Relaxed structures: Mn4FeNi15

The amount of Co in Mn4FeNi15 was varied, by putting it in place of one Ni atom (site 4 of 6) in cells of 40 and 20 atoms. In each cell the atoms and the lattice relaxed.

Mn4FeNi15 (P4/mmm), spin-polarized, relaxed in r2SCAN:
{"group": "P4/mmm", "cell": {"a": 3.539, "c": 17.733}, "sites": [["Fe", "1a", 0, 0, 0], ["Mn", "2g", 0, 0, 0.1991], ["Mn", "2g", 0, 0, 0.3995], ["Ni", "1c", 0.5, 0.5, 0], ["Ni", "2e", 0, 0.5, 0.5], ["Ni", "2h", 0.5, 0.5, 0.1981], ["Ni", "2h", 0.5, 0.5, 0.3994], ["Ni", "4i", 0, 0.5, 0.0973], ["Ni", "4i", 0, 0.5, 0.299]]}

Mn4FeNi15 (P4/mmm), spin-polarized, relaxed in HSE06:
{"group": "P4/mmm", "cell": {"a": 3.581, "c": 17.882}, "sites": [["Fe", "1a", 0, 0, 0], ["Mn", "2g", 0, 0, 0.199], ["Mn", "2g", 0, 0, 0.3995], ["Ni", "1c", 0.5, 0.5, 0], ["Ni", "2e", 0, 0.5, 0.5], ["Ni", "2h", 0.5, 0.5, 0.1975], ["Ni", "2h", 0.5, 0.5, 0.3994], ["Ni", "4i", 0, 0.5, 0.0969], ["Ni", "4i", 0, 0.5, 0.2988]]}

Mn4FeNi15 (P4/mmm), spin-polarized, relaxed in HISS:
{"group": "P4/mmm", "cell": {"a": 3.57, "c": 18.04}, "sites": [["Fe", "1a", 0, 0, 0], ["Mn", "2g", 0, 0, 0.1977], ["Mn", "2g", 0, 0, 0.3984], ["Ni", "1c", 0.5, 0.5, 0], ["Ni", "2e", 0, 0.5, 0.5], ["Ni", "2h", 0.5, 0.5, 0.1965], ["Ni", "2h", 0.5, 0.5, 0.3986], ["Ni", "4i", 0, 0.5, 0.0962], ["Ni", "4i", 0, 0.5, 0.2975]]}

Co substituting for Ni (site 4 of 6) in Mn4FeNi15 (P4/mmm), 3.33% Co, spin-polarized, relaxed in PBEsol:
{"group": "I4mm", "cell": {"a": 4.942, "c": 35.114}, "sites": [["Co", "2a", 0, 0, 0.1999], ["Fe", "4b", 0, 0.5, 0], ["Mn", "4b", 0, 0.5, 0.1001], ["Mn", "4b", 0, 0.5, 0.2], ["Mn", "4b", 0, 0.5, 0.2999], ["Mn", "4b", 0, 0.5, 0.4], ["Ni", "2a", 0, 0, 0], ["Ni", "2a", 0, 0, 0.0995], ["Ni", "2a", 0, 0, 0.3001], ["Ni", "2a", 0, 0, 0.4005], ["Ni", "2a", 0, 0, 0.5], ["Ni", "2a", 0, 0, 0.5994], ["Ni", "2a", 0, 0, 0.6999], ["Ni", "2a", 0, 0, 0.8002], ["Ni", "2a", 0, 0, 0.9005], ["Ni", "8c", 0.2498, 0.2498, 0.7499], ["Ni", "8c", 0.2498, 0.2498, 0.65], ["Ni", "8c", 0.25, 0.25, 0.8501], ["Ni", "8c", 0.25, 0.25, 0.0492], ["Ni", "8c", 0.25, 0.25, 0.9508]]}

Co substituting for Ni (site 4 of 6) in Mn4FeNi15 (P4/mmm), 3.33% Co, spin-polarized, relaxed in r2SCAN:
{"group": "I4mm", "cell": {"a": 5.027, "c": 35.263}, "sites": [["Co", "2a", 0, 0, 0.2], ["Fe", "4b", 0, 0.5, 0.5], ["Mn", "4b", 0, 0.5, 0.0995], ["Mn", "4b", 0, 0.5, 0.1998], ["Mn", "4b", 0, 0.5, 0.3003], ["Mn", "4b", 0, 0.5, 0.4005], ["Ni", "2a", 0, 0, 0], ["Ni", "2a", 0, 0, 0.0994], ["Ni", "2a", 0, 0, 0.2999], ["Ni", "2a", 0, 0, 0.4009], ["Ni", "2a", 0, 0, 0.5], ["Ni", "2a", 0, 0, 0.599], ["Ni", "2a", 0, 0, 0.6997], ["Ni", "2a", 0, 0, 0.8004], ["Ni", "2a", 0, 0, 0.901], ["Ni", "8c", 0.2498, 0.2498, 0.3505], ["Ni", "8c", 0.2498, 0.2498, 0.75], ["Ni", "8c", 0.2498, 0.2498, 0.0486], ["Ni", "8c", 0.2499, 0.2499, 0.1495], ["Ni", "8c", 0.25, 0.25, 0.9514]]}

Co substituting for Ni (site 4 of 6) in Mn4FeNi15 (P4/mmm), 6.67% Co, spin-polarized, relaxed in PBEsol:
20
Lattice="3.4921 0 0 0 3.4921 0 0 0 17.5636" pbc="T T T"
Fe 0 0 0.001
Ni 1.746 1.746 0.002
Ni 1.746 0 1.729
Ni 0 1.746 1.729
Mn 0 0 3.516
Ni 1.746 1.746 3.492
Ni 1.746 0 5.275
Ni 0 1.746 5.275
Mn 0 0 7.025
Co 1.746 1.746 7.023
Ni 1.746 0 8.772
Ni 0 1.746 8.772
Mn 0 0 10.535
Ni 1.746 1.746 10.545
Ni 1.746 0 12.296
Ni 0 1.746 12.296
Mn 0 0 14.05
Ni 1.746 1.746 14.067
Ni 1.746 0 15.837
Ni 0 1.746 15.837

Co substituting for Ni (site 4 of 6) in Mn4FeNi15 (P4/mmm), 6.67% Co, spin-polarized, relaxed in r2SCAN:
20
Lattice="3.5527 0 0 0 3.5527 0 0 0 17.6574" pbc="T T T"
Fe 0 0 -0.001
Ni 1.776 1.776 -0.001
Ni 1.776 0 1.716
Ni 0 1.776 1.716
Mn 0 0 3.512
Ni 1.776 1.776 3.499
Ni 1.776 0 5.278
Ni 0 1.776 5.278
Mn 0 0 7.052
Co 1.776 1.776 7.057
Ni 1.776 0 8.829
Ni 0 1.776 8.829
Mn 0 0 10.606
Ni 1.776 1.776 10.603
Ni 1.776 0 12.379
Ni 0 1.776 12.379
Mn 0 0 14.144
Ni 1.776 1.776 14.16
Ni 1.776 0 15.94
Ni 0 1.776 15.94
